Relaxed structures: Pb5CdS6

Films of Pb5CdS6 with (10-10) faces were cut to different thicknesses. Each has the bulk's composition, and bare surfaces. Indices refer to the conventional cell of the ordered crystal (P-3m1). The in-plane lattice was held at the bulk's, and all atoms relaxed.

The (10-10) surface of Pb5CdS6 (P-3m1), 3.6 Å film, relaxed in HSE06:
12
Lattice="4.1587 0 0 0 20.3738 0 0 0 15.3762" pbc="T T F"
Pb 0 3.382 5.707
S 2.079 5.036 6.588
Pb 0 14.571 6.973
S 0 12.098 7.454
S 0 1.656 7.581
Cd 2.079 0 7.688
Pb 2.079 10.187 7.688
S 0 18.718 7.795
S 0 8.276 7.923
Pb 0 5.803 8.403
S 2.079 15.338 8.788
Pb 0 16.992 9.669

The (10-10) surface of Pb5CdS6 (P-3m1), 3.6 Å film, relaxed in PBEsol:
12
Lattice="4.1155 0 0 0 20.1291 0 0 0 15.3762" pbc="T T F"
Pb 0 3.293 5.758
S 2.058 4.99 6.563
Pb 0 14.44 6.975
S 0 11.968 7.502
Cd 2.058 0 7.688
S 0 1.655 7.718
Pb 2.058 10.065 7.688
S 0 18.474 7.658
S 0 8.161 7.874
Pb 0 5.689 8.401
S 2.058 15.139 8.813
Pb 0 16.836 9.618

The (10-10) surface of Pb5CdS6 (P-3m1), 3.6 Å film, relaxed in r2SCAN:
12
Lattice="4.1605 0 0 0 20.4112 0 0 0 15.3762" pbc="T T F"
Pb 0 3.373 5.725
S 2.08 5.05 6.585
Pb 0 14.602 6.968
S 0 12.13 7.499
S 0 1.67 7.634
Cd 2.08 0 7.688
Pb 2.08 10.206 7.688
S 0 18.741 7.743
S 0 8.282 7.877
Pb 0 5.809 8.409
S 2.08 15.361 8.791
Pb 0 17.039 9.651

The (10-10) surface of Pb5CdS6 (P-3m1), 7.1 Å film, relaxed in HSE06:
24
Lattice="4.1587 0 0 0 20.3738 0 0 0 18.9406" pbc="T T F"
S 0 8.827 6.241
Pb 0 3.126 6.433
S 0 19.056 6.81
S 2.079 4.634 7.202
Pb 0 13.438 7.161
Pb 2.079 10.128 7.311
Cd 2.079 20.04 7.792
S 2.079 14.952 7.926
Pb 0 6.856 8.193
S 0 1.678 8.777
Pb 0 17.177 8.833
S 2.079 8.354 9.455
S 0 12.02 9.485
Pb 2.079 3.197 10.108
S 2.079 18.695 10.164
Pb 2.079 13.517 10.748
S 0 5.421 11.014
Cd 0 0.334 11.148
Pb 0 10.245 11.63
S 0 15.74 11.738
Pb 2.079 6.935 11.779
S 2.079 1.318 12.131
Pb 2.079 17.248 12.507
S 2.079 11.546 12.699

The (10-10) surface of Pb5CdS6 (P-3m1), 7.1 Å film, relaxed in PBEsol:
24
Lattice="4.1155 0 0 0 20.1291 0 0 0 18.9406" pbc="T T F"
S 0 8.819 6.26
Pb 0 3.132 6.519
S 0 18.881 6.801
Pb 0 13.25 7.193
S 2.058 4.646 7.342
Pb 2.058 10.138 7.342
Cd 2.058 19.874 7.807
S 2.058 14.77 8.015
Pb 0 6.838 8.205
S 0 1.634 8.803
Pb 0 16.964 8.799
S 2.058 8.351 9.476
S 0 11.778 9.465
Pb 2.058 3.165 10.142
S 2.058 18.495 10.138
Pb 2.058 13.291 10.735
S 0 5.359 10.926
Cd 0 0.255 11.134
Pb 0 9.991 11.599
S 0 15.483 11.599
Pb 2.058 6.879 11.748
S 2.058 1.248 12.14
Pb 2.058 16.997 12.422
S 2.058 11.31 12.68

The (10-10) surface of Pb5CdS6 (P-3m1), 7.1 Å film, relaxed in r2SCAN:
24
Lattice="4.1605 0 0 0 20.4112 0 0 0 18.9406" pbc="T T F"
S 0 8.858 6.239
Pb 0 3.117 6.448
S 0 19.119 6.792
S 2.08 4.635 7.232
Pb 0 13.461 7.158
Pb 2.08 10.17 7.317
Cd 2.08 20.12 7.793
S 2.08 14.986 7.94
Pb 0 6.871 8.188
S 0 1.667 8.793
Pb 0 17.217 8.805
S 2.08 8.378 9.461
S 0 12.033 9.48
Pb 2.08 3.194 10.136
S 2.08 18.744 10.148
Pb 2.08 13.541 10.753
S 0 5.425 11.001
Cd 0 0.291 11.148
Pb 0 10.241 11.624
S 0 15.776 11.709
Pb 2.08 6.95 11.783
S 2.08 1.292 12.148
Pb 2.08 17.295 12.493
S 2.08 11.554 12.702

The (10-10) surface of Pb5CdS6 (P-3m1), 10.7 Å film, relaxed in HSE06:
36
Lattice="4.1587 0 0 0 20.3738 0 0 0 22.5049" pbc="T T F"
S 0 8.564 6.38
Pb 0 3.213 6.587
S 0 19.047 6.738
Pb 0 13.636 6.895
Pb 2.079 10.043 7.28
S 2.079 4.765 7.42
S 2.079 15.169 7.774
Cd 2.079 20.14 7.777
Pb 0 6.897 8.493
S 0 1.592 8.72
Pb 0 17.305 8.743
S 0 12.039 9.005
S 2.079 8.612 9.727
Pb 2.079 3.351 10.001
S 2.079 18.939 10.183
Pb 2.079 13.686 10.308
S 0 5.022 11.066
Cd 0 0 11.252
Pb 0 10.187 11.252
S 0 15.351 11.439
Pb 2.079 6.688 12.197
S 2.079 1.434 12.322
Pb 2.079 17.023 12.504
S 2.079 11.762 12.778
S 0 8.335 13.5
Pb 0 3.069 13.762
S 0 18.781 13.785
Pb 0 13.476 14.012
Cd 2.079 0.234 14.728
S 2.079 5.205 14.731
S 2.079 15.609 15.085
Pb 2.079 10.33 15.225
Pb 0 6.738 15.61
S 0 1.326 15.767
Pb 0 17.161 15.918
S 0 11.81 16.124

The (10-10) surface of Pb5CdS6 (P-3m1), 10.7 Å film, relaxed in PBEsol:
36
Lattice="4.1155 0 0 0 20.1291 0 0 0 22.5049" pbc="T T F"
S 0 8.468 6.425
Pb 0 3.121 6.651
S 0 18.825 6.777
Pb 0 13.471 6.925
Pb 2.058 9.963 7.328
S 2.058 4.712 7.447
S 2.058 15.021 7.809
Cd 2.058 19.893 7.825
Pb 0 6.784 8.526
S 0 1.532 8.816
Pb 0 17.063 8.8
S 0 11.857 9.022
S 2.058 8.492 9.762
Pb 2.058 3.296 10.022
S 2.058 18.695 10.208
Pb 2.058 13.491 10.327
S 0 4.977 11.077
Cd 0 0 11.252
Pb 0 10.065 11.252
S 0 15.152 11.428
Pb 2.058 6.638 12.178
S 2.058 1.434 12.297
Pb 2.058 16.833 12.483
S 2.058 11.637 12.743
S 0 8.272 13.482
Pb 0 3.066 13.705
S 0 18.597 13.689
Pb 0 13.345 13.978
Cd 2.058 0.236 14.68
S 2.058 5.108 14.696
S 2.058 15.417 15.058
Pb 2.058 10.166 15.177
Pb 0 6.658 15.58
S 0 1.304 15.728
Pb 0 17.009 15.854
S 0 11.661 16.08

The (10-10) surface of Pb5CdS6 (P-3m1), 10.7 Å film, relaxed in r2SCAN:
36
Lattice="4.1605 0 0 0 20.4112 0 0 0 22.5049" pbc="T T F"
S 0 8.567 6.369
Pb 0 3.179 6.599
S 0 19.1 6.731
Pb 0 13.654 6.885
Pb 2.08 10.065 7.264
S 2.08 4.755 7.412
S 2.08 15.196 7.774
Cd 2.08 20.195 7.787
Pb 0 6.899 8.489
Pb 0 17.337 8.738
S 0 1.579 8.767
S 0 12.047 8.998
S 2.08 8.626 9.72
Pb 2.08 3.357 10.022
S 2.08 18.965 10.181
Pb 2.08 13.698 10.309
S 0 5.039 11.079
Cd 0 0 11.252
Pb 0 10.206 11.252
S 0 15.373 11.426
Pb 2.08 6.713 12.196
S 2.08 1.446 12.324
Pb 2.08 17.054 12.483
S 2.08 11.786 12.784
S 0 8.364 13.507
S 0 18.832 13.738
Pb 0 3.074 13.767
Pb 0 13.512 14.016
Cd 2.08 0.216 14.718
S 2.08 5.215 14.731
S 2.08 15.656 15.093
Pb 2.08 10.346 15.241
Pb 0 6.757 15.62
S 0 1.311 15.774
Pb 0 17.232 15.906
S 0 11.844 16.136
